Relaxed structures: Ta3NbC

One point defect at a time was put into Ta3NbC: Ta vacancy (site 1 of 3); Ta vacancy (site 2 of 3). The perfect cell has 30 atoms. Its lattice was held, and the atoms relaxed.

Ta3NbC (P-1), relaxed in r2SCAN:
{"group": "P-1", "cell": {"a": 3.197, "b": 5.125, "c": 9.883, "alpha": 102.0, "beta": 99.31, "gamma": 90.0}, "sites": [["C", "2i", 0.25, 0.2499, 0.5], ["Nb", "2i", 0.441, 0.2077, 0.8829], ["Ta", "2i", 0.0578, 0.2919, 0.1148], ["Ta", "2i", 0.1839, 0.8629, 0.3673], ["Ta", "2i", 0.3157, 0.6365, 0.6322]]}

Ta3NbC (P-1), relaxed in PBEsol:
{"group": "P-1", "cell": {"a": 3.181, "b": 5.086, "c": 9.803, "alpha": 101.74, "beta": 99.34, "gamma": 90.0}, "sites": [["C", "2i", 0.25, 0.2499, 0.5], ["Nb", "2i", 0.4415, 0.2085, 0.8835], ["Ta", "2i", 0.0571, 0.2912, 0.1142], ["Ta", "2i", 0.1836, 0.8626, 0.3671], ["Ta", "2i", 0.3161, 0.6369, 0.6324]]}

A neutral Ta vacancy (site 1 of 3) in Ta3NbC (P-1), 30-atom cell, relaxed in r2SCAN:
29
Lattice="-1.0863 -3.1966 5.0081 1.0863 -6.3933 -5.0081 9.7532 1.5983 0.0136" pbc="T T T"
Ta 7.109 -4.8 -4.308
Ta 4.245 -4.805 -3.186
Ta 6.549 -6.394 -1.813
Ta 6.554 -3.194 -1.803
Ta 8.978 -1.602 -1.446
Ta 8.891 -4.815 -1.348
C 5.134 -4.791 -1.245
C 5.146 -1.606 -1.247
Nb 1.359 -4.843 -1.098
Nb 1.367 -7.987 -1.033
Nb 1.349 -1.56 -0.965
Ta 3.736 -6.406 -0.664
Ta 3.701 -3.196 -0.696
Ta 6.021 -4.798 0.697
Ta 6.01 -1.59 0.692
Nb 8.491 -6.531 1.087
Nb 8.377 -3.193 1.065
Nb 8.517 0.139 1.054
C 4.586 0.002 1.242
C 4.6 -6.419 1.268
C 4.583 -3.175 1.253
Ta 0.801 -6.384 1.455
Ta 0.804 -3.203 1.487
Ta 3.184 -4.795 1.817
Ta 3.163 -1.588 1.811
Ta 5.483 -3.2 3.187
Ta 7.849 -1.574 3.445
C 4.068 -1.595 3.754
Ta 2.671 -3.185 4.298

A neutral Ta vacancy (site 1 of 3) in Ta3NbC (P-1), 30-atom cell, relaxed in PBEsol:
29
Lattice="-1.0664 -3.1811 4.9732 1.0664 -6.3622 -4.9732 9.6734 1.5906 0.0349" pbc="T T T"
Ta 7.043 -4.777 -4.265
Ta 4.2 -4.784 -3.159
Ta 6.495 -6.361 -1.786
Ta 6.5 -3.18 -1.775
Ta 8.902 -1.592 -1.415
Ta 8.826 -4.789 -1.322
C 5.088 -4.77 -1.227
C 5.102 -1.598 -1.227
Nb 1.337 -4.814 -1.077
Nb 1.348 -7.951 -1.022
Nb 1.331 -1.555 -0.973
Ta 3.699 -6.375 -0.65
Ta 3.67 -3.181 -0.683
Ta 5.972 -4.776 0.708
Ta 5.966 -1.58 0.703
Nb 8.429 -6.492 1.099
Nb 8.317 -3.177 1.076
Nb 8.453 0.132 1.067
C 4.55 0.003 1.244
C 4.564 -6.388 1.271
C 4.55 -3.161 1.256
Ta 0.793 -6.353 1.455
Ta 0.799 -3.187 1.466
Ta 3.161 -4.773 1.812
Ta 3.14 -1.579 1.803
Ta 5.447 -3.183 3.181
Ta 7.799 -1.569 3.444
C 4.04 -1.586 3.737
Ta 2.653 -3.17 4.273

A neutral Ta vacancy (site 2 of 3) in Ta3NbC (P-1), 30-atom cell, relaxed in r2SCAN:
29
Lattice="-1.0863 -3.1966 5.0081 1.0863 -6.3933 -5.0081 9.7532 1.5983 0.0136" pbc="T T T"
Ta 7.059 -4.771 -4.303
Ta 1.883 -6.363 -3.702
C 5.643 -6.386 -3.72
Ta 4.291 -4.742 -3.157
Ta 6.455 -6.385 -1.757
Ta 6.598 -3.174 -1.752
Ta 8.959 -4.816 -1.466
Ta 8.998 -1.618 -1.477
C 5.127 -4.738 -1.238
C 5.144 -1.597 -1.24
Nb 1.477 -7.879 -1.084
Nb 1.355 -1.593 -1.073
Nb 1.462 -4.91 -1.02
Ta 3.741 -3.193 -0.679
Ta 5.982 -4.831 0.693
Ta 6.003 -1.585 0.73
Nb 8.368 -6.404 1.045
Nb 8.386 -3.183 1.024
Nb 8.383 -0.002 1.016
C 4.61 -6.401 1.281
C 4.584 -3.192 1.274
Ta 0.822 -3.209 1.428
Ta 0.77 -6.409 1.561
Ta 3.218 -4.86 1.797
Ta 3.183 -1.594 1.887
Ta 5.493 -3.225 3.193
Ta 7.869 -1.559 3.522
C 4.044 -1.654 3.78
Ta 2.66 -3.207 4.326

A neutral Ta vacancy (site 2 of 3) in Ta3NbC (P-1), 30-atom cell, relaxed in PBEsol:
29
Lattice="-1.0664 -3.1811 4.9732 1.0664 -6.3622 -4.9732 9.6734 1.5906 0.0349" pbc="T T T"
Ta 7.004 -4.754 -4.256
C 5.596 -6.356 -3.687
Ta 1.852 -6.339 -3.656
Ta 4.244 -4.722 -3.135
Ta 6.402 -6.354 -1.732
Ta 6.539 -3.162 -1.735
Ta 8.888 -4.788 -1.434
Ta 8.918 -1.611 -1.438
C 5.071 -4.726 -1.218
C 5.1 -1.59 -1.226
Nb 1.451 -7.851 -1.072
Nb 1.334 -1.585 -1.057
Nb 1.44 -4.878 -1.012
Ta 3.706 -3.175 -0.67
Ta 5.946 -4.8 0.701
Ta 5.961 -1.578 0.734
Nb 8.328 -3.171 1.041
Nb 8.325 -0.002 1.043
Nb 8.314 -6.37 1.06
C 4.57 -6.371 1.262
C 4.552 -3.175 1.272
Ta 0.812 -3.19 1.428
Ta 0.764 -6.375 1.54
Ta 3.193 -4.833 1.787
Ta 3.16 -1.585 1.877
Ta 5.458 -3.207 3.185
Ta 7.816 -1.554 3.528
C 4.014 -1.637 3.768
Ta 2.645 -3.193 4.302
